Relaxed structures: Fe3Ga

In Fe3Ga, a fraction x of the Ga atoms was replaced by Al. Every composition used one cell of 16 atoms with 4 of these sites, and the atoms and the lattice relaxed.

Fe3Ga (Cmcm), spin-polarized, relaxed in PBEsol (VASP):
{"group": "Cmcm", "cell": {"a": 5.096, "b": 8.823, "c": 4.113}, "sites": [["Fe", "4c", 0, 0.1598, 0.75], ["Fe", "8g", 0.2398, 0.08, 0.25], ["Ga", "4c", 0, 0.3333, 0.25]]}

Fe6AlGa (Amm2), spin-polarized, relaxed in PBEsol (VASP):
{"group": "Amm2", "cell": {"a": 4.116, "b": 5.103, "c": 8.832}, "sites": [["Al", "2b", 0.5, 0, 0.6666], ["Fe", "2a", 0, 0, 0.8402], ["Fe", "2b", 0.5, 0, 0.1594], ["Fe", "4d", 0, 0.24, 0.0801], ["Fe", "4e", 0.5, 0.2393, 0.9202], ["Ga", "2a", 0, 0, 0.3334]]}

Fe3Al (Cmcm), spin-polarized, relaxed in PBEsol (VASP):
{"group": "Cmcm", "cell": {"a": 5.108, "b": 8.844, "c": 4.116}, "sites": [["Al", "4c", 0, 0.3334, 0.25], ["Fe", "4c", 0, 0.1593, 0.75], ["Fe", "8g", 0.2392, 0.0798, 0.25]]}
